CaZn3O4 (P-4m2)

This crystal was built from MgZn3O4 (P-4m2; itself made from ZnO by substitution) by replacing Mg by Ca.

r2SCAN: meta-GGA DFT (VASP), gave the structure
HSE06: hybrid DFT (Quantum ESPRESSO), at the r2SCAN geometry

Computing times, on virtual CPUs of a shared Intel Xeon server
Method | k-points | One run
r2SCAN (VASP) | 7×7×3 | not given
TASK (VASP) | 7×7×3 | not given
PBE0 (VASP) | 4×4×2 | not given
HSE06 (Quantum ESPRESSO) | 4×4×2 | 11 min on 16 CPUs
One run is the wall time to compute the 8-atom cell from scratch, at fixed geometry with those k-points, plus any analysis of its bands, orbitals and charges, which differs between methods.

A mobility here is the drift mobility that phonons alone allow, with no impurities, defects or alloy disorder; a Hall mobility can be 0.6 to 2 times that. It is from the Boltzmann equation at the r2SCAN geometry, with bands fitted to a separate HSE06 run and spin–orbit coupling added. The phonons and couplings are PBEsol's, as the program for them takes no meta-GGA. The phonons are adjusted to match the speeds of sound and zone-centre vibrations of r2SCAN (VASP), and PBEsol's permittivity is lowered by a rule tuned to measured ones. In tests with r2SCAN the mobility was 0.7 to 1.2 times the highest measured one for the purest crystals (Si, Ge, GaAs and InP). Across 33 crystals this ratio was typically 1.3, as it was with PBEsol, and between 0.8 and 5 in four cases out of five. A change of under about 10% can be numerical.

The crystal is tetragonal (P-4m2). Its primitive cell in extended XYZ format, in Å:
8
Lattice="3.3839 0 0 0 3.3839 0 0 0 9.1593" pbc="T T T"
O 1.692 0 7.74
O 0 1.692 5.626
O 1.692 0 3.534
O 0 1.692 1.419
Ca 0 0 0
Zn 1.692 1.692 6.674
Zn 0 0 4.58
Zn 1.692 1.692 2.485

Property | r2SCAN | HSE06
Band gap (eV) | 1.64 | 2.71
Formation energy (eV/atom) | −1.954 | n/a
Volume per atom (Å³) | 13.11 | n/a
Electron mobility at 300 K (mean over directions), in cm²/(V s) | 175 | n/a

In r2SCAN the gap is indirect; the valence edge is mainly O p and Zn d; the conduction edge is mainly Zn s and O s. PBE0 typically makes a semiconductor's gap 0.5 eV too wide. The hybrid PBE0 in the program VASP disagrees on the band gap, giving 3.52 eV. TASK in the program GPAW has no result, as it didn't converge within the allowed steps.

At 0 K, r2SCAN finds no imaginary vibration at the zone centre.